Relaxed structures: Si8Ge5Sn3

One point defect at a time was put into Si8Ge5Sn3: Ge vacancy (site 5 of 5); Si-on-Ge antisite (site 5 of 5). The perfect cell has 64 atoms. Its lattice was held, and the atoms relaxed.

Si8Ge5Sn3 (P3m1), relaxed in HISS:
{"group": "P3m1", "cell": {"a": 4.006, "c": 26.519}, "sites": [["Ge", "1a", 0, 0, 0.1917], ["Ge", "1a", 0, 0, 0.8064], ["Ge", "1b", "1/3", "2/3", 0.3285], ["Ge", "1b", "1/3", "2/3", 0.8374], ["Ge", "1c", "2/3", "1/3", 0.6694], ["Si", "1a", 0, 0, 0.0448], ["Si", "1a", 0, 0, 0.5519], ["Si", "1a", 0, 0, 0.9562], ["Si", "1b", "1/3", "2/3", 0.4183], ["Si", "1b", "1/3", "2/3", 0.9286], ["Si", "1c", "2/3", "1/3", 0.0728], ["Si", "1c", "2/3", "1/3", 0.1624], ["Si", "1c", "2/3", "1/3", 0.5789], ["Sn", "1a", 0, 0, 0.2904], ["Sn", "1a", 0, 0, 0.4545], ["Sn", "1a", 0, 0, 0.7078]]}

A neutral Ge vacancy (site 5 of 5) in Si8Ge5Sn3 (P3m1), 64-atom cell, spin-polarized, relaxed in r2SCAN:
{"group": "P3m1", "cell": {"a": 8.064, "c": 26.649}, "sites": [["Ge", "1a", 0, 0, 0.6716], ["Ge", "1b", "1/3", "2/3", 0.1907], ["Ge", "1b", "1/3", "2/3", 0.811], ["Ge", "1c", "2/3", "1/3", 0.3279], ["Ge", "3d", 0.0002, 0.5001, 0.6717], ["Ge", "3d", 0.1652, 0.3304, 0.3298], ["Ge", "3d", 0.2947, 0.1474, 0.1868], ["Ge", "3d", 0.3336, 0.1668, 0.8108], ["Ge", "3d", 0.503, 0.0059, 0.164], ["Si", "1a", 0, 0, 0.0721], ["Si", "1a", 0, 0, 0.582], ["Si", "1b", "1/3", "2/3", 0.0449], ["Si", "1b", "1/3", "2/3", 0.4468], ["Si", "1b", "1/3", "2/3", 0.9565], ["Si", "1c", "2/3", "1/3", 0.419], ["Si", "1c", "2/3", "1/3", 0.8402], ["Si", "1c", "2/3", "1/3", 0.9299], ["Si", "3d", 0.0001, 0.5001, 0.5822], ["Si", "3d", 0.0015, 0.5007, 0.0728], ["Si", "3d", 0.1664, 0.3329, 0.42], ["Si", "3d", 0.1665, 0.333, 0.8399], ["Si", "3d", 0.1665, 0.333, 0.9294], ["Si", "3d", 0.332, 0.166, 0.9573], ["Si", "3d", 0.3332, 0.1666, 0.0463], ["Si", "3d", 0.3338, 0.1669, 0.4468], ["Sn", "1b", "1/3", "2/3", 0.2898], ["Sn", "1b", "1/3", "2/3", 0.5446], ["Sn", "1b", "1/3", "2/3", 0.7118], ["Sn", "3d", 0.3316, 0.1658, 0.2862], ["Sn", "3d", 0.3334, 0.1667, 0.7117], ["Sn", "3d", 0.3337, 0.1668, 0.5446]]}

A neutral Ge vacancy (site 5 of 5) in Si8Ge5Sn3 (P3m1), 64-atom cell, spin-polarized, relaxed in PBEsol:
{"group": "P3m1", "cell": {"a": 8.039, "c": 26.581}, "sites": [["Ge", "1a", 0, 0, 0.6715], ["Ge", "1b", "1/3", "2/3", 0.1896], ["Ge", "1b", "1/3", "2/3", 0.8121], ["Ge", "1c", "2/3", "1/3", 0.3257], ["Ge", "3d", 0.0002, 0.5001, 0.6719], ["Ge", "3d", 0.1649, 0.3297, 0.3291], ["Ge", "3d", 0.2834, 0.1417, 0.1838], ["Ge", "3d", 0.3338, 0.1669, 0.8119], ["Ge", "3d", 0.5041, 0.0081, 0.1641], ["Si", "1a", 0, 0, 0.0785], ["Si", "1a", 0, 0, 0.5816], ["Si", "1b", "1/3", "2/3", 0.0451], ["Si", "1b", "1/3", "2/3", 0.4461], ["Si", "1b", "1/3", "2/3", 0.9567], ["Si", "1c", "2/3", "1/3", 0.4175], ["Si", "1c", "2/3", "1/3", 0.8416], ["Si", "1c", "2/3", "1/3", 0.9319], ["Si", "3d", 0.0003, 0.5001, 0.5821], ["Si", "3d", 0.0014, 0.5007, 0.0727], ["Si", "3d", 0.1662, 0.3325, 0.4196], ["Si", "3d", 0.1664, 0.3327, 0.8406], ["Si", "3d", 0.1665, 0.3329, 0.9303], ["Si", "3d", 0.3305, 0.1653, 0.9583], ["Si", "3d", 0.331, 0.1655, 0.0477], ["Si", "3d", 0.3345, 0.1673, 0.4462], ["Sn", "1b", "1/3", "2/3", 0.2887], ["Sn", "1b", "1/3", "2/3", 0.5441], ["Sn", "1b", "1/3", "2/3", 0.7127], ["Sn", "3d", 0.3293, 0.1646, 0.2837], ["Sn", "3d", 0.3333, 0.1666, 0.7125], ["Sn", "3d", 0.3342, 0.1671, 0.5441]]}

A neutral Ge vacancy (site 5 of 5) in Si8Ge5Sn3 (P3m1), 64-atom cell, spin-polarized, relaxed in r2SCAN+rVV10:
{"group": "P3m1", "cell": {"a": 8.036, "c": 26.588}, "sites": [["Ge", "1a", 0, 0, 0.6714], ["Ge", "1b", "1/3", "2/3", 0.1905], ["Ge", "1b", "1/3", "2/3", 0.8109], ["Ge", "1c", "2/3", "1/3", 0.3274], ["Ge", "3d", 0.0001, 0.5, 0.6717], ["Ge", "3d", 0.1652, 0.3305, 0.3297], ["Ge", "3d", 0.2907, 0.1454, 0.1865], ["Ge", "3d", 0.3336, 0.1668, 0.8108], ["Ge", "3d", 0.5033, 0.0067, 0.1644], ["Si", "1a", 0, 0, 0.0729], ["Si", "1a", 0, 0, 0.5819], ["Si", "1b", "1/3", "2/3", 0.0452], ["Si", "1b", "1/3", "2/3", 0.4467], ["Si", "1b", "1/3", "2/3", 0.9567], ["Si", "1c", "2/3", "1/3", 0.4186], ["Si", "1c", "2/3", "1/3", 0.8402], ["Si", "1c", "2/3", "1/3", 0.9301], ["Si", "3d", 0.0001, 0.5001, 0.5822], ["Si", "3d", 0.0014, 0.5007, 0.0731], ["Si", "3d", 0.1664, 0.3329, 0.4199], ["Si", "3d", 0.1665, 0.333, 0.8399], ["Si", "3d", 0.1665, 0.3331, 0.9295], ["Si", "3d", 0.332, 0.166, 0.9575], ["Si", "3d", 0.333, 0.1665, 0.0465], ["Si", "3d", 0.334, 0.167, 0.4467], ["Sn", "1b", "1/3", "2/3", 0.2895], ["Sn", "1b", "1/3", "2/3", 0.5445], ["Sn", "1b", "1/3", "2/3", 0.7119], ["Sn", "3d", 0.3309, 0.1655, 0.2858], ["Sn", "3d", 0.3332, 0.1666, 0.7117], ["Sn", "3d", 0.3339, 0.1669, 0.5444]]}

A neutral Si-on-Ge antisite (site 5 of 5) in Si8Ge5Sn3 (P3m1), 64-atom cell, relaxed in r2SCAN:
{"group": "P3m1", "cell": {"a": 8.064, "c": 26.649}, "sites": [["Ge", "1a", 0, 0, 0.6716], ["Ge", "1b", "1/3", "2/3", 0.192], ["Ge", "1b", "1/3", "2/3", 0.8104], ["Ge", "1c", "2/3", "1/3", 0.3293], ["Ge", "3d", 0.0003, 0.5001, 0.1614], ["Ge", "3d", 0.1667, 0.3333, 0.3301], ["Ge", "3d", 0.329, 0.1645, 0.1915], ["Ge", "3d", 0.3334, 0.1667, 0.8106], ["Ge", "3d", 0.5001, 0.0002, 0.6717], ["Si", "1a", 0, 0, 0.0719], ["Si", "1a", 0, 0, 0.1616], ["Si", "1a", 0, 0, 0.5821], ["Si", "1b", "1/3", "2/3", 0.0437], ["Si", "1b", "1/3", "2/3", 0.4474], ["Si", "1b", "1/3", "2/3", 0.9554], ["Si", "1c", "2/3", "1/3", 0.4198], ["Si", "1c", "2/3", "1/3", 0.8393], ["Si", "1c", "2/3", "1/3", 0.9287], ["Si", "3d", 0.0002, 0.5001, 0.0702], ["Si", "3d", 0.1666, 0.3333, 0.4204], ["Si", "3d", 0.1669, 0.3338, 0.8392], ["Si", "3d", 0.1669, 0.3339, 0.9286], ["Si", "3d", 0.3327, 0.1664, 0.044], ["Si", "3d", 0.3331, 0.1665, 0.9556], ["Si", "3d", 0.3336, 0.1668, 0.4473], ["Si", "3d", 0.5, 0, 0.5823], ["Sn", "1b", "1/3", "2/3", 0.2908], ["Sn", "1b", "1/3", "2/3", 0.545], ["Sn", "1b", "1/3", "2/3", 0.7114], ["Sn", "3d", 0.3324, 0.1662, 0.2905], ["Sn", "3d", 0.3331, 0.1665, 0.7115], ["Sn", "3d", 0.3337, 0.1668, 0.5449]]}

A neutral Si-on-Ge antisite (site 5 of 5) in Si8Ge5Sn3 (P3m1), 64-atom cell, relaxed in PBEsol:
{"group": "P3m1", "cell": {"a": 8.039, "c": 26.581}, "sites": [["Ge", "1a", 0, 0, 0.6719], ["Ge", "1b", "1/3", "2/3", 0.1908], ["Ge", "1b", "1/3", "2/3", 0.8114], ["Ge", "1c", "2/3", "1/3", 0.3296], ["Ge", "3d", 0.0007, 0.5003, 0.1604], ["Ge", "3d", 0.1667, 0.3333, 0.3305], ["Ge", "3d", 0.3287, 0.1644, 0.1902], ["Ge", "3d", 0.3334, 0.1667, 0.8116], ["Ge", "3d", 0.5001, 0.0002, 0.672], ["Si", "1a", 0, 0, 0.0712], ["Si", "1a", 0, 0, 0.1607], ["Si", "1a", 0, 0, 0.5823], ["Si", "1b", "1/3", "2/3", 0.0435], ["Si", "1b", "1/3", "2/3", 0.4476], ["Si", "1b", "1/3", "2/3", 0.9553], ["Si", "1c", "2/3", "1/3", 0.4202], ["Si", "1c", "2/3", "1/3", 0.8401], ["Si", "1c", "2/3", "1/3", 0.9295], ["Si", "3d", 0.0005, 0.5002, 0.0691], ["Si", "3d", 0.1667, 0.3335, 0.4209], ["Si", "3d", 0.1668, 0.3336, 0.8399], ["Si", "3d", 0.1668, 0.3337, 0.9292], ["Si", "3d", 0.3326, 0.1663, 0.044], ["Si", "3d", 0.3332, 0.1666, 0.9554], ["Si", "3d", 0.3337, 0.1668, 0.4474], ["Si", "3d", 0.5, 0.0001, 0.5825], ["Sn", "1b", "1/3", "2/3", 0.2896], ["Sn", "1b", "1/3", "2/3", 0.5451], ["Sn", "1b", "1/3", "2/3", 0.7124], ["Sn", "3d", 0.3322, 0.1661, 0.2891], ["Sn", "3d", 0.3332, 0.1666, 0.7125], ["Sn", "3d", 0.3336, 0.1668, 0.545]]}

A neutral Si-on-Ge antisite (site 5 of 5) in Si8Ge5Sn3 (P3m1), 64-atom cell, relaxed in r2SCAN+rVV10:
{"group": "P3m1", "cell": {"a": 8.036, "c": 26.588}, "sites": [["Ge", "1a", 0, 0, 0.6715], ["Ge", "1b", "1/3", "2/3", 0.1922], ["Ge", "1b", "1/3", "2/3", 0.8104], ["Ge", "1c", "2/3", "1/3", 0.3294], ["Ge", "3d", 0.0003, 0.5002, 0.1615], ["Ge", "3d", 0.1666, 0.3332, 0.3302], ["Ge", "3d", 0.3289, 0.1645, 0.1917], ["Ge", "3d", 0.3333, 0.1667, 0.8105], ["Ge", "3d", 0.5001, 0.0001, 0.6717], ["Si", "1a", 0, 0, 0.0719], ["Si", "1a", 0, 0, 0.1616], ["Si", "1a", 0, 0, 0.5821], ["Si", "1b", "1/3", "2/3", 0.0437], ["Si", "1b", "1/3", "2/3", 0.4474], ["Si", "1b", "1/3", "2/3", 0.9552], ["Si", "1c", "2/3", "1/3", 0.4199], ["Si", "1c", "2/3", "1/3", 0.8392], ["Si", "1c", "2/3", "1/3", 0.9287], ["Si", "3d", 0.0002, 0.5001, 0.0703], ["Si", "3d", 0.1666, 0.3333, 0.4204], ["Si", "3d", 0.1667, 0.3334, 0.8391], ["Si", "3d", 0.1667, 0.3335, 0.9285], ["Si", "3d", 0.3327, 0.1664, 0.044], ["Si", "3d", 0.3331, 0.1665, 0.9554], ["Si", "3d", 0.3336, 0.1668, 0.4473], ["Si", "3d", 0.5, 0, 0.5824], ["Sn", "1b", "1/3", "2/3", 0.2908], ["Sn", "1b", "1/3", "2/3", 0.5449], ["Sn", "1b", "1/3", "2/3", 0.7115], ["Sn", "3d", 0.3324, 0.1662, 0.2904], ["Sn", "3d", 0.3331, 0.1666, 0.7116], ["Sn", "3d", 0.3337, 0.1668, 0.5448]]}

A neutral Si-on-Ge antisite (site 5 of 5) in Si8Ge5Sn3 (P3m1), 64-atom cell, relaxed in HISS:
{"group": "P3m1", "cell": {"a": 8.012, "c": 26.519}, "sites": [["Ge", "1a", 0, 0, 0.6712], ["Ge", "1b", "1/3", "2/3", 0.1935], ["Ge", "1b", "1/3", "2/3", 0.8086], ["Ge", "1c", "2/3", "1/3", 0.3297], ["Ge", "3d", 0.1667, 0.3335, 0.3306], ["Ge", "3d", 0.3291, 0.1645, 0.1931], ["Ge", "3d", 0.3333, 0.1667, 0.8084], ["Ge", "3d", 0.5, 0, 0.6716], ["Ge", "3d", 0.5001, 0.0002, 0.1627], ["Si", "1a", 0, 0, 0.0727], ["Si", "1a", 0, 0, 0.1625], ["Si", "1a", 0, 0, 0.5813], ["Si", "1b", "1/3", "2/3", 0.0439], ["Si", "1b", "1/3", "2/3", 0.448], ["Si", "1b", "1/3", "2/3", 0.9552], ["Si", "1c", "2/3", "1/3", 0.4204], ["Si", "1c", "2/3", "1/3", 0.8378], ["Si", "1c", "2/3", "1/3", 0.9276], ["Si", "3d", 0.0001, 0.5001, 0.5818], ["Si", "3d", 0.1665, 0.3331, 0.8377], ["Si", "3d", 0.1665, 0.3331, 0.9273], ["Si", "3d", 0.1666, 0.3333, 0.421], ["Si", "3d", 0.3328, 0.1664, 0.9554], ["Si", "3d", 0.3331, 0.1665, 0.0441], ["Si", "3d", 0.3337, 0.1668, 0.4479], ["Si", "3d", 0.5001, 0.0002, 0.0716], ["Sn", "1b", "1/3", "2/3", 0.2921], ["Sn", "1b", "1/3", "2/3", 0.5454], ["Sn", "1b", "1/3", "2/3", 0.7098], ["Sn", "3d", 0.3322, 0.1661, 0.2918], ["Sn", "3d", 0.3329, 0.1664, 0.7097], ["Sn", "3d", 0.3339, 0.1669, 0.5453]]}
